Relaxed structures: CoGe

In CoGe, every Co atom was replaced by Ru or Ir. Each began in the structure of CoGe, and the atoms and the lattice relaxed within its symmetry.

CoGe (C2/m), relaxed in PBEsol (VASP):
{"group": "C2/m", "cell": {"a": 11.53, "b": 3.712, "c": 4.863, "beta": 99.67}, "sites": [["Co", "2a", 0, 0, 0], ["Co", "2c", 0, 0, 0.5], ["Co", "4i", 0.1973, 0, 0.327], ["Ge", "4i", 0.0702, 0.5, 0.2818], ["Ge", "4i", 0.1832, 0, 0.8192]]}

CoGe (C2/m), relaxed in rVV10 (our DFT code):
{"group": "C2/m", "cell": {"a": 11.858, "b": 3.778, "c": 4.969, "beta": 99.2}, "sites": [["Co", "2a", 0, 0, 0], ["Co", "2c", 0, 0, 0.5], ["Co", "4i", 0.1953, 0, 0.3244], ["Ge", "4i", 0.0691, 0.5, 0.2797], ["Ge", "4i", 0.1829, 0, 0.816]]}

CoGe (C2/m), relaxed in optPBE-vdW (VASP):
{"group": "C2/m", "cell": {"a": 11.808, "b": 3.755, "c": 4.95, "beta": 99.12}, "sites": [["Co", "2a", 0, 0, 0], ["Co", "2c", 0, 0, 0.5], ["Co", "4i", 0.1956, 0, 0.3238], ["Ge", "4i", 0.0691, 0.5, 0.2792], ["Ge", "4i", 0.1828, 0, 0.8156]]}

RuGe (C2/m), unstable to distortion according to a learned potential, relaxed in PBEsol (VASP):
{"group": "C2/m", "cell": {"a": 11.644, "b": 3.843, "c": 5.541, "beta": 103.9}, "sites": [["Ge", "4i", 0.0743, 0.5, 0.2863], ["Ge", "4i", 0.1835, 0, 0.8501], ["Ru", "2a", 0, 0, 0], ["Ru", "2c", 0, 0, 0.5], ["Ru", "4i", 0.2196, 0, 0.3289]]}

RuGe (C2/m), unstable to distortion according to a learned potential, relaxed in rVV10 (our DFT code):
{"group": "C2/m", "cell": {"a": 11.952, "b": 3.896, "c": 5.679, "beta": 103.93}, "sites": [["Ge", "4i", 0.0751, 0.5, 0.288], ["Ge", "4i", 0.1821, 0, 0.8497], ["Ru", "2a", 0, 0, 0], ["Ru", "2c", 0, 0, 0.5], ["Ru", "4i", 0.2195, 0, 0.3273]]}

RuGe (C2/m), unstable to distortion according to a learned potential, relaxed in HSE06 (our DFT code):
{"group": "C2/m", "cell": {"a": 11.673, "b": 3.793, "c": 5.584, "beta": 103.87}, "sites": [["Ge", "4i", 0.0749, 0.5, 0.2841], ["Ge", "4i", 0.1815, 0, 0.8519], ["Ru", "2a", 0, 0, 0], ["Ru", "2c", 0, 0, 0.5], ["Ru", "4i", 0.2206, 0, 0.3275]]}

IrGe (C2/m), unstable to distortion according to a learned potential, relaxed in rVV10 (our DFT code):
{"group": "C2/m", "cell": {"a": 12.657, "b": 3.871, "c": 5.578, "beta": 97.48}, "sites": [["Ge", "4i", 0.072, 0.5, 0.2742], ["Ge", "4i", 0.1808, 0, 0.8083], ["Ir", "2a", 0, 0, 0], ["Ir", "2c", 0, 0, 0.5], ["Ir", "4i", 0.2004, 0, 0.3111]]}

IrGe (C2/m), unstable to distortion according to a learned potential, relaxed in optPBE-vdW (VASP):
{"group": "C2/m", "cell": {"a": 12.605, "b": 3.849, "c": 5.546, "beta": 97.59}, "sites": [["Ge", "4i", 0.0721, 0.5, 0.2745], ["Ge", "4i", 0.1807, 0, 0.8095], ["Ir", "2a", 0, 0, 0], ["Ir", "2c", 0, 0, 0.5], ["Ir", "4i", 0.2008, 0, 0.3106]]}

IrGe (C2/m), unstable to distortion according to a learned potential, relaxed in r2SCAN (our DFT code):
{"group": "C2/m", "cell": {"a": 12.467, "b": 3.797, "c": 5.463, "beta": 97.46}, "sites": [["Ge", "4i", 0.0716, 0.5, 0.2733], ["Ge", "4i", 0.1811, 0, 0.8091], ["Ir", "2a", 0, 0, 0], ["Ir", "2c", 0, 0, 0.5], ["Ir", "4i", 0.1996, 0, 0.3104]]}

IrGe (C2/m), unstable to distortion according to a learned potential, relaxed in HSE06 (our DFT code):
{"group": "C2/m", "cell": {"a": 12.427, "b": 3.777, "c": 5.45, "beta": 97.74}, "sites": [["Ge", "4i", 0.0726, 0.5, 0.2759], ["Ge", "4i", 0.1811, 0, 0.8123], ["Ir", "2a", 0, 0, 0], ["Ir", "2c", 0, 0, 0.5], ["Ir", "4i", 0.1998, 0, 0.3119]]}

RuGe (C2/m), held on the lattice of CoGe, relaxed in PBEsol (VASP):
{"group": "C2/m", "cell": {"a": 11.53, "b": 3.712, "c": 4.863, "beta": 99.67}, "sites": [["Ge", "4i", 0.0771, 0.5, 0.2824], ["Ge", "4i", 0.1839, 0, 0.8332], ["Ru", "2a", 0, 0, 0], ["Ru", "2c", 0, 0, 0.5], ["Ru", "4i", 0.2123, 0, 0.3287]]}

RuGe (C2/m), held on the lattice of CoGe, relaxed in rVV10 (our DFT code):
{"group": "C2/m", "cell": {"a": 11.859, "b": 3.777, "c": 4.969, "beta": 99.19}, "sites": [["Ge", "4i", 0.0772, 0.5, 0.2814], ["Ge", "4i", 0.1827, 0, 0.8296], ["Ru", "2a", 0, 0, 0], ["Ru", "2c", 0, 0, 0.5], ["Ru", "4i", 0.2109, 0, 0.3253]]}

RuGe (C2/m), held on the lattice of CoGe, relaxed in optPBE-vdW (VASP):
{"group": "C2/m", "cell": {"a": 11.809, "b": 3.755, "c": 4.95, "beta": 99.11}, "sites": [["Ge", "4i", 0.077, 0.5, 0.2807], ["Ge", "4i", 0.1824, 0, 0.8295], ["Ru", "2a", 0, 0, 0], ["Ru", "2c", 0, 0, 0.5], ["Ru", "4i", 0.211, 0, 0.3252]]}

RuGe (C2/m), held on the lattice of CoGe, relaxed in r2SCAN (our DFT code):
{"group": "C2/m", "cell": {"a": 11.621, "b": 3.712, "c": 4.874, "beta": 99.38}, "sites": [["Ge", "4i", 0.0769, 0.5, 0.2819], ["Ge", "4i", 0.1837, 0, 0.8329], ["Ru", "2a", 0, 0, 0], ["Ru", "2c", 0, 0, 0.5], ["Ru", "4i", 0.2117, 0, 0.3281]]}

RuGe (C2/m), held on the lattice of CoGe, relaxed in HSE06 (our DFT code):
{"group": "C2/m", "cell": {"a": 11.614, "b": 3.664, "c": 4.87, "beta": 98.85}, "sites": [["Ge", "4i", 0.0761, 0.5, 0.2791], ["Ge", "4i", 0.182, 0, 0.8329], ["Ru", "2a", 0, 0, 0], ["Ru", "2c", 0, 0, 0.5], ["Ru", "4i", 0.2116, 0, 0.3286]]}
